Relaxed structures: PtPdSi2

The amount of Zn in PtPdSi2 was varied, by putting it in place of one Pt atom in cells of 32 and 16 atoms. In each cell the atoms and the lattice relaxed.

Zn substituting for Pt in PtPdSi2 (Pmc21), 12.5% Zn, relaxed in r2SCAN (VASP):
32
Lattice="0 6.0544 5.5979 0 -6.0441 5.5868 7.0732 0.0052 5.5923" pbc="T T T"
Zn 0 0.5 2.846
Si 0 -1.904 3.679
Si 0 4.099 3.827
Si 1.843 1.049 4.671
Pt 0 -0.318 5.507
Pd 1.782 -2.673 5.564
Pt 3.565 -0.386 5.595
Pd 1.758 3.348 5.611
Pt 0 5.732 5.651
Si 0 -4.016 6.494
Si 3.508 -4.077 6.592
Si 0 1.946 6.596
Si 3.565 1.972 6.598
Si 5.353 -1.078 7.42
Si 1.808 -1.022 7.389
Si 1.721 4.972 7.425
Pt 3.44 -5.678 8.387
Pd 1.689 -3.354 8.398
Pd 5.279 -3.399 8.38
Pt 0 0.326 8.378
Pt 3.633 0.371 8.393
Pd 1.794 2.65 8.386
Pd 5.385 2.695 8.404
Si 3.506 -1.971 9.359
Si 3.567 4.078 9.364
Si 5.304 -5.014 10.177
Si 1.769 1.035 10.182
Si 5.23 1.055 10.263
Pd 5.291 -2.668 11.156
Pt 3.509 -0.381 11.188
Pd 5.316 3.353 11.203
Si 5.265 -1.017 12.981

Zn substituting for Pt in PtPdSi2 (Pmc21), 12.5% Zn, relaxed in PBEsol (VASP):
32
Lattice="0 6.0053 5.5623 0 -5.9926 5.5486 7.07 0.0063 5.5554" pbc="T T T"
Zn 0 0.497 2.857
Si 0 -1.918 3.675
Si 0 4.047 3.794
Si 1.843 1.036 4.643
Pd 1.778 -2.634 5.508
Pt 0 -0.325 5.499
Pt 3.568 -0.389 5.574
Pd 1.755 3.338 5.553
Pt 0 5.673 5.62
Si 0 -3.972 6.455
Si 3.507 -4.018 6.549
Si 0 1.956 6.552
Si 3.563 1.981 6.556
Si 1.803 -1.005 7.339
Si 5.353 -1.053 7.371
Si 1.717 4.946 7.377
Pt 3.449 -5.624 8.345
Pd 5.281 -3.379 8.306
Pd 1.692 -3.343 8.32
Pt 0 0.338 8.338
Pd 1.789 2.62 8.313
Pd 5.378 2.656 8.326
Pt 3.621 0.375 8.352
Si 3.507 -1.974 9.297
Si 3.563 4.025 9.304
Si 5.3 -4.976 10.108
Si 1.77 1.023 10.115
Si 5.227 1.042 10.198
Pd 5.292 -2.628 11.063
Pt 3.502 -0.383 11.13
Pd 5.315 3.345 11.108
Si 5.267 -0.999 12.894

Zn substituting for Pt in PtPdSi2 (Pmc21), 25% Zn, relaxed in r2SCAN (VASP):
16
Lattice="-3.5481 -0.0098 -5.5851 3.5481 -0.0098 -5.5851 3.5481 -6.0467 -0.0106" pbc="T T T"
Si 1.76 -1.102 -9.346
Pd 1.776 -3.439 -8.38
Zn 3.548 -5.567 -8.334
Si 0 -1.901 -7.539
Si 3.548 -2.017 -7.371
Si 1.685 -5.015 -6.524
Si 5.411 -5.015 -6.524
Pt 0 -0.327 -5.72
Pd -1.79 -2.684 -5.601
Pd 1.79 -2.684 -5.601
Pt 3.548 -0.369 -5.494
Si 3.548 -4.123 -4.606
Si 0 -4.016 -4.621
Si 1.789 -1.092 -3.761
Pt 3.548 -5.76 -2.816
Pd 1.772 -3.429 -2.795

Zn substituting for Pt in PtPdSi2 (Pmc21), 25% Zn, relaxed in PBEsol (VASP):
16
Lattice="-3.5451 -0.0119 -5.5505 3.5451 -0.0119 -5.5505 3.5451 -5.994 -0.0129" pbc="T T T"
Si 1.76 -1.081 -9.293
Pd 1.775 -3.421 -8.351
Zn 3.545 -5.525 -8.259
Si 0 -1.922 -7.468
Si 3.545 -2.018 -7.334
Si 1.684 -4.981 -6.487
Si 5.406 -4.981 -6.487
Pt 0 -0.338 -5.653
Pd -1.782 -2.649 -5.589
Pd 1.782 -2.649 -5.589
Pt 3.545 -0.382 -5.452
Si 3.545 -4.062 -4.583
Si 0 -3.972 -4.589
Si 1.785 -1.069 -3.742
Pt 3.545 -5.695 -2.786
Pd 1.77 -3.409 -2.8
